Relaxed structures: NaLiH4N2

Films of NaLiH4N2 with (010) faces were cut to different thicknesses. Each has the bulk's composition, and bare surfaces. Indices refer to the conventional cell of the ordered crystal (Fdd2). The in-plane lattice was held at the bulk's, and all atoms relaxed.

The (010) surface of NaLiH4N2 (Fdd2), 6.3 Å film, relaxed in PBEsol (VASP):
24
Lattice="5.9392 -0.0021 0 -1.385 5.7754 0 0 0 18.4572" pbc="T T F"
H 3.639 1.366 5.896
H 0.22 3.69 6.617
N 3.813 1.088 6.873
H 4.801 1.355 6.997
Na 2.781 4.454 7.08
Li 2.077 0.406 7.548
N 0.351 4.234 7.481
H -0.533 4.062 7.986
H 0.62 2.029 8.293
N 1.172 1.519 9.01
H 3.907 5.086 9.122
Na 3.562 1.873 9.229
Li 1.307 3.652 9.229
H 0.518 0.789 9.335
N 3.35 4.28 9.447
H 2.725 4.697 10.165
H 0.479 5.346 10.472
Li 4.643 3.659 10.909
N 0.518 4.446 10.976
Na 0.87 2.031 11.377
H 4.354 0.788 11.46
N 4.384 1.811 11.584
H 1.016 4.7 11.84
H 4.073 1.916 12.562

The (010) surface of NaLiH4N2 (Fdd2), 8.4 Å film, relaxed in PBEsol (VASP):
32
Lattice="5.9392 -0.0021 0 -1.385 5.7754 0 0 0 20.5667" pbc="T T F"
H 3.697 1.611 5.977
H 0.593 3.858 6.452
N 3.894 1.299 6.939
H 4.894 1.53 7.041
Na 2.957 4.694 7.17
N 0.549 4.315 7.375
Li 2.161 0.498 7.535
H -0.359 3.973 7.723
H 0.734 2.13 8.196
N 1.169 1.56 8.949
H 0.444 0.848 9.134
Li 1.367 3.71 9.232
H 4.314 4.588 9.239
Na 3.567 1.983 9.257
N 3.359 4.362 9.567
H 3.094 5.229 10.064
H 0.124 5.23 10.502
N 0.389 4.363 10.999
Na 0.597 1.985 11.309
Li 4.337 3.709 11.335
H 1.344 4.589 11.327
H 3.413 0.847 11.432
N 4.139 1.559 11.618
H 3.704 2.129 12.371
H 2.611 3.972 12.844
Li 5.13 0.497 13.032
N 3.519 4.314 13.192
Na -0.012 4.695 13.396
H 1.924 1.531 13.526
N 0.924 1.3 13.627
H 3.562 3.857 14.115
H 0.727 1.612 14.59

The (010) surface of NaLiH4N2 (Fdd2), 10.5 Å film, relaxed in PBEsol (VASP):
40
Lattice="5.9392 -0.0021 0 -1.385 5.7754 0 0 0 22.6761" pbc="T T F"
H 3.59 1.438 6.002
H 0.449 3.724 6.43
N 3.768 1.112 6.963
H 4.765 1.343 7.089
Na 2.832 4.504 7.135
N 0.406 4.156 7.365
Li 2.032 0.336 7.561
H -0.498 3.795 7.71
H 0.578 1.946 8.222
N 1.036 1.408 8.984
H 0.337 0.676 9.189
Li 1.231 3.558 9.198
H 4.199 4.485 9.219
Na 3.428 1.837 9.295
N 3.256 4.188 9.522
H 2.869 5.051 9.933
H 0.177 5.187 10.527
N 0.352 4.279 10.988
Na 0.537 1.918 11.338
Li 4.306 3.628 11.338
H 1.333 4.387 11.302
H 4.26 0.567 11.374
N 4.137 1.546 11.688
H 3.213 1.504 12.149
H 2.587 4.694 12.743
N 3.517 4.519 13.154
Na -0.096 4.9 13.381
Li 5.042 0.859 13.478
H 1.699 2.401 13.487
H 3.447 3.532 13.457
N 1.149 1.551 13.692
H 0.519 1.872 14.454
H 4.41 2.485 14.966
Li 2.424 0.832 15.115
N 4.269 1.522 15.311
Na 3.111 4.857 15.541
H 0.695 3.715 15.588
N 0.688 4.738 15.713
H 4.7 1.58 16.246
H 0.33 4.836 16.674
